Relaxed structures: SnGeS4

Sheets with different numbers of (100) layers were taken from layered SnGeS4, stacked as in the bulk. Indices refer to the conventional cell of the ordered crystal (P2/m). On the hexagonal axes of the simpler crystal in which Ge and Sn aren't told apart, (100) is of the type {0001}. Each sheet stands free in vacuum, and its atoms and in-plane lattice relaxed.

A sheet of SnGeS4 (P2/m), 1 layer, relaxed in PBE+D3(BJ) (VASP):
6
Lattice="6.1436 0 0 0 3.5377 0 0 0 15.9224" pbc="T T F"
S 4.012 0 6.54
S 1.126 1.769 6.502
Sn 0 0 7.961
Ge 3.072 1.769 7.961
S 2.132 0 9.383
S 5.017 1.769 9.421

A sheet of SnGeS4 (P2/m), 2 layers, relaxed in PBE+D3(BJ) (VASP):
12
Lattice="6.1461 0 0 0 3.538 0 0 0 21.6851" pbc="T T F"
S 4.019 0 6.523
S 1.127 1.769 6.483
Sn 0.004 0 7.946
Ge 3.074 1.769 7.94
S 2.136 0 9.357
S 5.024 1.769 9.405
S 3.994 0 12.328
S 1.107 1.769 12.28
Sn 6.127 0 13.739
Ge 3.057 1.769 13.746
S 2.111 0 15.162
S 5.004 1.769 15.202
